Relaxed structures: BN

In BN, every B atom was replaced by Al or Ga. Each began in the structure of BN, and the atoms and the lattice relaxed within its symmetry.

GaN (Fmm2), unstable to distortion according to a learned potential, relaxed in LDA (Quantum ESPRESSO):
{"group": "Fmm2", "cell": {"a": 3.266, "b": 5.697, "c": 5.367}, "sites": [["Ga", "4a", 0, 0, 0.9948], ["N", "4a", 0, 0, 0.3385]]}

GaN (Fmm2), unstable to distortion according to a learned potential, relaxed in r2SCAN+rVV10 (VASP):
{"group": "Fmm2", "cell": {"a": 3.285, "b": 5.839, "c": 5.414}, "sites": [["Ga", "4a", 0, 0, 0.9951], ["N", "4a", 0, 0, 0.3382]]}
